Relaxed structures: MgCdZn2O4

Films of MgCdZn2O4 with (11-20) faces were cut to different thicknesses. Each has the bulk's composition, and bare surfaces. Indices refer to the conventional cell of the ordered crystal (P3m1). The in-plane lattice was held at the bulk's, and all atoms relaxed.

The (11-20) surface of MgCdZn2O4 (P3m1), 5.0 Å film, relaxed in PBE (VASP):
24
Lattice="11.0037 0 0 0 5.8125 0 0 0 16.3558" pbc="T T F"
O 0.887 2.794 6.286
Cd 10.902 4.69 6.467
O 6.203 2.899 6.579
O 3.523 4.877 6.563
O 8.8 4.857 6.58
Mg 8.087 3.083 6.696
Zn 2.692 3.168 6.726
Zn 5.381 4.592 6.78
O 6.184 0.001 8.178
Zn 2.877 0.076 8.178
Mg 8.2 0.064 8.178
Cd 0.065 1.926 8.178
Zn 5.508 1.896 8.178
O 3.468 1.993 8.178
O 8.803 1.976 8.178
O 0.887 5.71 8.178
Zn 2.692 3.168 9.629
Zn 5.381 4.592 9.576
Mg 8.087 3.083 9.659
O 6.203 2.899 9.777
O 3.523 4.877 9.793
O 8.8 4.857 9.776
Cd 10.902 4.69 9.889
O 0.887 2.794 10.069

The (11-20) surface of MgCdZn2O4 (P3m1), 6.7 Å film, relaxed in PBE (VASP):
32
Lattice="11.0037 0 0 0 5.8125 0 0 0 18.0338" pbc="T T F"
O 0.912 2.801 6.202
Cd 10.924 4.687 6.425
O 6.183 2.924 6.587
O 3.515 4.839 6.603
O 8.821 4.842 6.603
Mg 8.059 3.098 6.75
Zn 2.692 3.125 6.782
Zn 5.368 4.608 6.904
Cd 0.005 1.946 8.029
Zn 2.839 0.06 8.127
Mg 8.199 0.056 8.148
Zn 5.494 1.891 8.1
O 0.853 5.736 8.128
O 6.187 0.011 8.223
O 3.474 1.964 8.186
O 8.768 1.973 8.184
O 6.187 2.917 9.811
O 3.474 4.87 9.848
O 0.853 2.83 9.906
Zn 2.839 2.966 9.907
Mg 8.199 2.963 9.886
Zn 5.494 4.797 9.934
O 8.768 4.879 9.85
Cd 0.005 4.852 10.005
Zn 5.368 1.702 11.13
Zn 2.692 0.219 11.252
Mg 8.059 0.192 11.284
O 6.183 0.018 11.446
O 3.515 1.933 11.431
O 8.821 1.936 11.431
Cd 10.924 1.781 11.609
O 0.912 5.708 11.832

The (11-20) surface of MgCdZn2O4 (P3m1), 8.4 Å film, relaxed in PBE (VASP):
40
Lattice="11.0037 0 0 0 5.8125 0 0 0 19.7117" pbc="T T F"
O 0.918 2.802 6.156
Cd 10.919 4.685 6.355
O 6.182 2.917 6.626
O 3.511 4.837 6.606
O 8.821 4.835 6.615
Zn 2.688 3.121 6.771
Mg 8.059 3.09 6.76
Zn 5.361 4.602 6.89
Cd 0.014 1.956 7.994
O 0.86 5.748 8.039
Zn 2.845 0.041 8.162
O 6.178 0.018 8.216
Mg 8.187 0.045 8.171
Zn 5.491 1.911 8.175
O 3.465 1.958 8.192
O 8.772 1.958 8.192
O 0.849 2.849 9.856
O 6.155 2.905 9.856
Mg 8.172 2.929 9.856
Zn 2.848 2.951 9.856
Zn 5.508 4.828 9.856
O 3.482 4.876 9.856
O 8.718 4.869 9.856
Cd 10.961 4.872 9.856
Zn 2.845 0.041 11.55
O 6.178 0.018 11.495
Mg 8.187 0.045 11.54
Zn 5.491 1.911 11.536
O 3.465 1.958 11.52
O 8.772 1.958 11.52
Cd 0.014 1.956 11.718
O 0.86 5.748 11.672
Zn 5.361 4.602 12.822
Zn 2.688 3.121 12.941
Mg 8.059 3.09 12.951
O 6.182 2.917 13.085
O 3.511 4.837 13.105
O 8.821 4.835 13.096
Cd 10.919 4.685 13.357
O 0.918 2.802 13.556
